Relaxed structures: KTaN2

Films of KTaN2 with (110) faces were cut to different thicknesses. Each has the bulk's composition, and bare surfaces. Indices refer to the conventional cell of the ordered crystal (I-42d). The in-plane lattice was held at the bulk's, and all atoms relaxed.

KTaN2 (I-42d), relaxed in HSE06:
{"group": "I-42d", "cell": {"a": 5.838, "c": 8.673}, "sites": [["K", "4a", 0, 0, 0], ["N", "8d", 0.111, 0.75, 0.625], ["Ta", "4b", 0, 0, 0.5]]}

KTaN2 (I-42d), relaxed in r2SCAN+rVV10:
{"group": "I-42d", "cell": {"a": 5.808, "c": 8.561}, "sites": [["K", "4a", 0, 0, 0], ["N", "8d", 0.1184, 0.75, 0.625], ["Ta", "4b", 0, 0, 0.5]]}

The (110) surface of KTaN2 (I-42d), 4.1 Å film, relaxed in HSE06:
8
Lattice="5.9874 0.0122 0 -0.3074 5.9795 0 0 0 16.1292" pbc="T T F"
N 1.853 0.11 6.692
K 2.561 3.419 6.851
Ta -0.179 5.884 7.072
N 5.551 4.062 7.564
N 5.705 1.072 8.565
Ta -0.025 2.894 9.057
K 2.715 0.43 9.278
N 1.699 3.1 9.437

The (110) surface of KTaN2 (I-42d), 4.1 Å film, relaxed in PBEsol:
8
Lattice="5.9535 0 0 -0.3178 5.945 0 0 0 16.1292" pbc="T T F"
N 1.858 0.1 6.693
K 2.522 3.398 6.88
Ta -0.204 5.849 7.042
N 5.527 4.029 7.585
N 5.686 1.057 8.544
Ta -0.045 2.876 9.087
K 2.681 0.426 9.249
N 1.7 3.072 9.436

The (110) surface of KTaN2 (I-42d), 4.1 Å film, relaxed in r2SCAN:
8
Lattice="5.9688 0.0245 0 -0.2941 5.9616 0 0 0 16.1292" pbc="T T F"
N 1.852 0.123 6.689
K 2.561 3.389 6.849
Ta -0.175 5.878 7.06
N 5.546 4.067 7.561
N 5.693 1.086 8.568
Ta -0.028 2.897 9.069
K 2.708 0.408 9.28
N 1.705 3.104 9.44

The (110) surface of KTaN2 (I-42d), 4.1 Å film, relaxed in r2SCAN+rVV10:
8
Lattice="5.9317 0.0353 0 -0.2814 5.9251 0 0 0 16.1292" pbc="T T F"
N 1.846 0.138 6.694
K 2.555 3.353 6.845
Ta -0.17 5.853 7.059
N 5.516 4.049 7.546
N 5.657 1.087 8.583
Ta -0.029 2.89 9.07
K 2.696 0.391 9.284
N 1.706 3.101 9.436

The (110) surface of KTaN2 (I-42d), 6.1 Å film, relaxed in HSE06:
12
Lattice="5.9874 0.0122 0 -0.3074 5.9795 0 0 0 18.1771" pbc="T T F"
N 1.845 0.146 6.647
K 2.482 3.262 6.837
Ta -0.191 5.948 7.05
N 5.493 4.15 7.584
N 5.679 1.143 8.53
Ta -0.119 2.957 9.089
K 2.729 5.945 9.089
N 1.694 3.244 9.647
N 4.669 3.281 10.593
Ta 2.878 2.882 11.127
K 5.703 0.356 11.34
N 2.793 1.146 11.53

The (110) surface of KTaN2 (I-42d), 6.1 Å film, relaxed in PBEsol:
12
Lattice="5.9535 0 0 -0.3178 5.945 0 0 0 18.1771" pbc="T T F"
N 1.828 0.126 6.655
K 2.453 3.298 6.838
Ta -0.234 5.9 7.046
N 5.464 4.081 7.574
N 5.665 1.072 8.577
K 2.953 0.023 9.089
Ta -0.096 2.913 9.089
N 1.732 3.203 9.6
N 4.67 3.244 10.604
Ta 2.868 2.892 11.131
K 5.609 0.347 11.34
N 2.789 1.141 11.522

The (110) surface of KTaN2 (I-42d), 6.1 Å film, relaxed in r2SCAN:
12
Lattice="5.9688 0.0245 0 -0.2941 5.9616 0 0 0 18.1771" pbc="T T F"
N 1.836 0.142 6.651
K 2.495 3.264 6.84
Ta -0.197 5.932 7.047
N 5.47 4.141 7.575
N 5.663 1.134 8.554
Ta -0.11 2.945 9.089
K 2.731 5.936 9.089
N 1.713 3.239 9.623
N 4.669 3.296 10.602
Ta 2.872 2.897 11.13
K 5.68 0.352 11.337
N 2.793 1.153 11.526

The (110) surface of KTaN2 (I-42d), 6.1 Å film, relaxed in r2SCAN+rVV10:
12
Lattice="5.9317 0.0353 0 -0.2814 5.9251 0 0 0 18.1771" pbc="T T F"
N 1.821 0.141 6.654
K 2.496 3.251 6.838
Ta -0.199 5.896 7.051
N 5.428 4.112 7.564
N 5.63 1.12 8.58
Ta -0.102 2.926 9.089
K 2.713 5.915 9.089
N 1.726 3.224 9.597
N 4.659 3.301 10.613
Ta 2.858 2.9 11.126
K 5.644 0.349 11.339
N 2.781 1.154 11.523

The (110) surface of KTaN2 (I-42d), 8.2 Å film, relaxed in HSE06:
16
Lattice="5.9874 0.0122 0 -0.3074 5.9795 0 0 0 20.2251" pbc="T T F"
N 1.894 0.122 6.71
K 2.5 3.286 6.895
Ta -0.162 5.957 7.037
N 5.452 4.162 7.554
N 5.666 1.149 8.495
Ta 5.802 2.99 9.062
K 2.836 5.963 9.127
N 1.573 3.333 9.707
N 4.567 3.339 10.518
K -0.158 5.957 11.098
Ta 2.808 2.984 11.163
N 2.673 1.143 11.731
N 2.458 4.156 12.671
Ta 2.832 5.963 13.189
K 5.493 3.293 13.33
N 4.888 0.128 13.516

The (110) surface of KTaN2 (I-42d), 8.2 Å film, relaxed in PBEsol:
16
Lattice="5.9535 0 0 -0.3178 5.945 0 0 0 20.2251" pbc="T T F"
N 1.88 0.111 6.734
K 2.475 3.297 6.906
Ta -0.204 5.926 7.038
N 5.404 4.115 7.563
N 5.637 1.101 8.537
Ta 5.784 2.951 9.073
K 2.777 5.936 9.127
N 1.61 3.314 9.662
N 4.587 3.314 10.563
K -0.2 5.936 11.098
Ta 2.807 2.951 11.152
N 2.66 1.101 11.689
N 2.427 4.115 12.662
Ta 2.772 5.926 13.187
K 5.451 3.297 13.32
N 4.856 0.111 13.491

The (110) surface of KTaN2 (I-42d), 8.2 Å film, relaxed in r2SCAN:
16
Lattice="5.9688 0.0245 0 -0.2941 5.9616 0 0 0 20.2251" pbc="T T F"
N 1.883 0.122 6.71
K 2.511 3.282 6.896
Ta -0.168 5.946 7.032
N 5.429 4.16 7.554
N 5.652 1.147 8.515
Ta 5.799 2.994 9.066
K 2.829 5.948 9.128
N 1.601 3.337 9.681
N 4.586 3.349 10.544
K -0.155 5.936 11.098
Ta 2.814 2.982 11.159
N 2.668 1.135 11.71
N 2.444 4.148 12.671
Ta 2.817 5.958 13.193
K 5.496 3.294 13.33
N 4.868 0.134 13.515

The (110) surface of KTaN2 (I-42d), 8.2 Å film, relaxed in r2SCAN+rVV10:
16
Lattice="5.9317 0.0353 0 -0.2814 5.9251 0 0 0 20.2251" pbc="T T F"
N 1.87 0.124 6.711
K 2.512 3.263 6.895
Ta -0.169 5.914 7.037
N 5.387 4.138 7.55
N 5.622 1.14 8.541
Ta 5.774 2.99 9.07
K 2.811 5.92 9.127
N 1.619 3.332 9.661
N 4.585 3.35 10.564
K -0.155 5.902 11.098
Ta 2.808 2.972 11.155
N 2.656 1.122 11.684
N 2.421 4.121 12.675
Ta 2.797 5.932 13.188
K 5.478 3.281 13.33
N 4.836 0.142 13.514
